Cubic Li6Fe2Zn5 from first principles

The starting structure is that of Ir2Zn11 (I-43m), with Ir replaced by Fe, and the Zn on one of its sites replaced by Li.

VASP relaxed the atoms and the lattice in PBE, with PBE PAW potentials (Li_sv, Fe_pv, Zn), a 520 eV cutoff, Gaussian smearing of 0.1 eV and 4×4×4 k-points along the computed cell's own vectors. The spins are collinear and spin–orbit coupling is left out, so no moment has an orbital part. An atom's moment is the part within a sphere round it, so the atoms' moments needn't add up to the cell's. In a test, such moments on V to Ni lay typically 0.2 to 0.4 μB from measured ordered moments. In a test, a search of spin orders like the one below ended with antiparallel spins for three in four known antiferromagnets, and with parallel ones for seven in eight ferromagnets.

Computing times, on virtual CPUs of a shared server
Method | k-points | Work | Runs | Total CPU time
PBE (VASP) | 4×4×4 | 1 cell of 26 atoms, relaxed | 4 | 2.5 h
A total includes any relaxation, mostly from another method's geometry, and further runs for band edges, spin states, other properties or references, whose cells and meshes can differ.

The atoms moved far, or the cell changed much in shape, as it relaxed. So its bonds may not be those of the starting structure. The PBE formation energy is against the pure elements, each relaxed by the same method, and has no fitted corrections. In a test on known compounds, such values lay typically 0.05 eV per atom from measured enthalpies, and over 0.18 in one case of ten. It doesn't show whether the crystal is stable against other compounds.

The crystal is cubic (I-43m). Its 26-atom cell in fractional coordinates:
a, b, c = 7.903, 7.903, 7.903 Å; α, β, γ = 109.47°, 109.47°, 109.47°
Li 0.6513 0.3886 0.6513
Li 0.6114 0.2627 0.2627
Li 0.2627 0.2627 0.6114
Li 0.7373 0.3487 0
Li 0.2627 0.6114 0.2627
Li 0.3487 0 0.7373
Li 0.7373 0 0.3487
Li 0.3487 0.7373 0
Li 0.6513 0.6513 0.3886
Li 0.3886 0.6513 0.6513
Li 0 0.7373 0.3487
Li 0 0.3487 0.7373
Fe 0 0.1892 0
Fe 0.1892 0 0
Fe 0 0 0.1892
Fe 0.8108 0.8108 0.8108
Zn 0.3353 0.3353 0.3353
Zn 0 0 0.6647
Zn 0.6647 0 0
Zn 0 0.6647 0
Zn 0.3555 0.3555 0
Zn 0 0.6445 0.6445
Zn 0 0.3555 0.3555
Zn 0.3555 0 0.3555
Zn 0.6445 0 0.6445
Zn 0.6445 0.6445 0

Spin moments in μB, in the same order of atoms:
PBE: 0.00 0.00 0.00 0.00 0.00 0.00 0.00 0.00 0.00 0.00 0.00 0.00 2.35 2.35 2.35 2.35 −0.03 −0.03 −0.03 −0.03 −0.04 −0.04 −0.04 −0.04 −0.04 −0.04

Property | Method and value
Net spin moment of the 26-atom cell | PBE gives 8.19 μB
Formation energy | PBE gives −0.082 eV/atom
Volume | PBE gives 14.61 Å³ per atom

In PBE the state given has parallel spins, and no gap or one of under 0.1 eV. Its spins started with sizes of 3 μB on Fe. The crystal was first relaxed from a start with parallel spins, and two other patterns of signs were then tried at that geometry. The first state is the one given. The nearest other had antiparallel spins that don't cancel, with a net moment of 3.70 μB for this cell, and lay 143 meV per atom of Fe above it. An order that wasn't tried may lie lower. The relaxation kept the symmetry of the atoms and their starting spins. Any distortions of under 0.02 Å were then averaged out.